Relaxed structures: ScAl3N4

In ScAl3N4, a fraction x of the Al atoms was replaced by B. Every composition used one cell of 8 atoms with 3 of these sites, and the atoms and the lattice relaxed.

ScAl3N4 (Pm), relaxed in SCAN+rVV10 (VASP):
{"group": "Pm", "cell": {"a": 5.033, "b": 3.195, "c": 5.6, "beta": 90.41}, "sites": [["Al", "1a", 0.5047, 0, 0.666], ["Al", "1a", 0.9984, 0, 0.3412], ["Al", "1b", 0.0016, 0.5, 0.827], ["N", "1a", 0.1247, 0, 0.6686], ["N", "1a", 0.6279, 0, 0.3575], ["N", "1b", 0.0857, 0.5, 0.1654], ["N", "1b", 0.6263, 0.5, 0.8099], ["Sc", "1b", 0.5107, 0.5, 0.1645]]}

ScAl3N4 (Pm), relaxed in LDA (CP2K):
{"group": "Pm", "cell": {"a": 4.98, "b": 3.175, "c": 5.565, "beta": 90.33}, "sites": [["Al", "1a", 0.0004, 0, 0.3405], ["Al", "1a", 0.5033, 0, 0.6666], ["Al", "1b", 0.0015, 0.5, 0.8268], ["N", "1a", 0.1227, 0, 0.6678], ["N", "1a", 0.627, 0, 0.3566], ["N", "1b", 0.0882, 0.5, 0.1648], ["N", "1b", 0.6243, 0.5, 0.8115], ["Sc", "1b", 0.5127, 0.5, 0.1654]]}

ScAl2BN4 (Pm), unstable to distortion according to a learned potential, relaxed in r2SCAN (our DFT code):
{"group": "Pm", "cell": {"a": 4.868, "b": 3.126, "c": 5.379, "beta": 90.23}, "sites": [["Al", "1a", 0.5013, 0, 0.3382], ["Al", "1b", 0.9988, 0.5, 0.1794], ["B", "1a", 0.9824, 0, 0.6455], ["N", "1a", 0.1135, 0, 0.3715], ["N", "1a", 0.6777, 0, 0.6394], ["N", "1b", 0.0789, 0.5, 0.8201], ["N", "1b", 0.6118, 0.5, 0.1867], ["Sc", "1b", 0.5156, 0.5, 0.8192]]}

ScAl2BN4 (Pm), unstable to distortion according to a learned potential, relaxed in PBEsol (our DFT code):
{"group": "Pm", "cell": {"a": 4.874, "b": 3.11, "c": 5.37, "beta": 90.35}, "sites": [["Al", "1a", 0.5008, 0, 0.3384], ["Al", "1b", 0.9992, 0.5, 0.1788], ["B", "1a", 0.9843, 0, 0.6482], ["N", "1a", 0.1131, 0, 0.3736], ["N", "1a", 0.6786, 0, 0.6409], ["N", "1b", 0.0787, 0.5, 0.8175], ["N", "1b", 0.6116, 0.5, 0.1842], ["Sc", "1b", 0.5137, 0.5, 0.8183]]}

ScAl2BN4 (Pm), unstable to distortion according to a learned potential, relaxed in SCAN+rVV10 (VASP):
{"group": "Pm", "cell": {"a": 4.864, "b": 3.116, "c": 5.369, "beta": 90.43}, "sites": [["Al", "1a", 0.5012, 0, 0.3373], ["Al", "1b", 0.9981, 0.5, 0.1803], ["B", "1a", 0.984, 0, 0.6468], ["N", "1a", 0.1144, 0, 0.3722], ["N", "1a", 0.6792, 0, 0.6381], ["N", "1b", 0.0774, 0.5, 0.8212], ["N", "1b", 0.6116, 0.5, 0.1862], ["Sc", "1b", 0.5141, 0.5, 0.8177]]}

ScAl2BN4 (Pm), unstable to distortion according to a learned potential, relaxed in LDA (CP2K):
{"group": "Pm", "cell": {"a": 4.841, "b": 3.075, "c": 5.323, "beta": 90.41}, "sites": [["Al", "1a", 0.5007, 0, 0.3381], ["Al", "1b", 0.9988, 0.5, 0.1791], ["B", "1a", 0.9851, 0, 0.6496], ["N", "1a", 0.1142, 0, 0.3727], ["N", "1a", 0.6783, 0, 0.64], ["N", "1b", 0.0777, 0.5, 0.8178], ["N", "1b", 0.6124, 0.5, 0.1845], ["Sc", "1b", 0.5129, 0.5, 0.8182]]}

ScB3N4 (Pm), relaxed in r2SCAN (our DFT code):
{"group": "Pm", "cell": {"a": 4.456, "b": 2.645, "c": 5.536, "beta": 90.83}, "sites": [["B", "1a", 0.5527, 0, 0.3385], ["B", "1a", 0.8953, 0, 0.6955], ["B", "1b", 0.0413, 0.5, 0.2405], ["N", "1a", 0.214, 0, 0.2343], ["N", "1a", 0.577, 0, 0.6188], ["N", "1b", 0.0226, 0.5, 0.7532], ["N", "1b", 0.713, 0.5, 0.2416], ["Sc", "1b", 0.464, 0.5, 0.8777]]}

ScB3N4 (Pm), relaxed in PBEsol (our DFT code):
{"group": "Pm", "cell": {"a": 4.443, "b": 2.644, "c": 5.501, "beta": 90.53}, "sites": [["B", "1a", 0.5517, 0, 0.3374], ["B", "1a", 0.8957, 0, 0.6956], ["B", "1b", 0.0416, 0.5, 0.2391], ["N", "1a", 0.2142, 0, 0.2339], ["N", "1a", 0.5757, 0, 0.6185], ["N", "1b", 0.0229, 0.5, 0.7548], ["N", "1b", 0.7124, 0.5, 0.2411], ["Sc", "1b", 0.4658, 0.5, 0.8795]]}

ScB3N4 (Pm), relaxed in SCAN+rVV10 (VASP):
{"group": "Pm", "cell": {"a": 4.45, "b": 2.643, "c": 5.522, "beta": 90.7}, "sites": [["B", "1a", 0.5536, 0, 0.3382], ["B", "1a", 0.8937, 0, 0.6955], ["B", "1b", 0.043, 0.5, 0.2406], ["N", "1a", 0.2158, 0, 0.2332], ["N", "1a", 0.5756, 0, 0.6181], ["N", "1b", 0.0206, 0.5, 0.7533], ["N", "1b", 0.7151, 0.5, 0.2419], ["Sc", "1b", 0.4626, 0.5, 0.8792]]}
